Relaxed structures: RuCo

The amount of Mn in RuCo was varied, by putting it in place of one Co atom (site 1 of 5) in cells of 30 and 10 atoms. In each cell the atoms and the lattice relaxed.

RuCo (P3m1), spin-polarized, relaxed in PBEsol:
{"group": "P3m1", "cell": {"a": 2.617, "c": 20.169}, "sites": [["Co", "1b", "1/3", "2/3", 0.0519], ["Co", "1b", "1/3", "2/3", 0.2511], ["Co", "1c", "2/3", "1/3", 0.3452], ["Co", "1c", "2/3", "1/3", 0.5442], ["Co", "1c", "2/3", "1/3", 0.958], ["Ru", "1b", "1/3", "2/3", 0.4447], ["Ru", "1b", "1/3", "2/3", 0.6452], ["Ru", "1b", "1/3", "2/3", 0.8569], ["Ru", "1c", "2/3", "1/3", 0.1515], ["Ru", "1c", "2/3", "1/3", 0.7512]]}

Mn substituting for Co (site 1 of 5) in RuCo (P3m1), 6.67% Mn, spin-polarized, relaxed in PBEsol (doubtful):
{"group": "P31m", "cell": {"a": 4.533, "c": 20.197}, "sites": [["Co", "1a", 0, 0, 0.2511], ["Co", "2b", "1/3", "2/3", 0.0514], ["Co", "2b", "1/3", "2/3", 0.2515], ["Co", "3c", 0, 0.3329, 0.3454], ["Co", "3c", 0, 0.3335, 0.9577], ["Co", "3c", 0, 0.3336, 0.5445], ["Mn", "1a", 0, 0, 0.0533], ["Ru", "1a", 0, 0, 0.4451], ["Ru", "1a", 0, 0, 0.6453], ["Ru", "1a", 0, 0, 0.8566], ["Ru", "2b", "1/3", "2/3", 0.445], ["Ru", "2b", "1/3", "2/3", 0.6454], ["Ru", "2b", "1/3", "2/3", 0.8569], ["Ru", "3c", 0, 0.3332, 0.7511], ["Ru", "3c", 0, 0.3348, 0.1508]]}

Mn substituting for Co (site 1 of 5) in RuCo (P3m1), 6.67% Mn, spin-polarized, relaxed in r2SCAN (doubtful):
{"group": "P31m", "cell": {"a": 4.568, "c": 20.616}, "sites": [["Co", "1a", 0, 0, 0.2519], ["Co", "2b", "1/3", "2/3", 0.0495], ["Co", "2b", "1/3", "2/3", 0.2548], ["Co", "3c", 0, 0.3297, 0.3456], ["Co", "3c", 0, 0.334, 0.5461], ["Co", "3c", 0, 0.3408, 0.9544], ["Mn", "1a", 0, 0, 0.052], ["Ru", "1a", 0, 0, 0.4477], ["Ru", "1a", 0, 0, 0.6468], ["Ru", "1a", 0, 0, 0.8541], ["Ru", "2b", "1/3", "2/3", 0.4468], ["Ru", "2b", "1/3", "2/3", 0.6464], ["Ru", "2b", "1/3", "2/3", 0.853], ["Ru", "3c", 0, 0.3332, 0.7504], ["Ru", "3c", 0, 0.3386, 0.1523]]}

Mn substituting for Co (site 1 of 5) in RuCo (P3m1), 20% Mn, spin-polarized, relaxed in PBEsol:
10
Lattice="2.6143 0 0 -1.3071 2.264 0 0 0 20.189" pbc="T T T"
Mn 0 1.509 1.045
Ru 1.307 0.755 3.005
Co 0 1.509 5.079
Co 1.307 0.755 6.972
Ru 0 1.509 8.984
Co 1.307 0.755 10.996
Ru 0 1.509 13.034
Ru 1.307 0.755 15.168
Ru 0 1.509 17.306
Co 1.307 0.755 19.355

Mn substituting for Co (site 1 of 5) in RuCo (P3m1), 20% Mn, spin-polarized, relaxed in r2SCAN (doubtful):
10
Lattice="2.6577 0 0 -1.3289 2.3017 0 0 0 20.581" pbc="T T T"
Mn 0 1.534 1.032
Ru 1.329 0.767 3.165
Co 0 1.534 5.259
Co 1.329 0.767 7.13
Ru 0 1.534 9.214
Co 1.329 0.767 11.237
Ru 0 1.534 13.296
Ru 1.329 0.767 15.431
Ru 0 1.534 17.533
Co 1.329 0.767 19.607
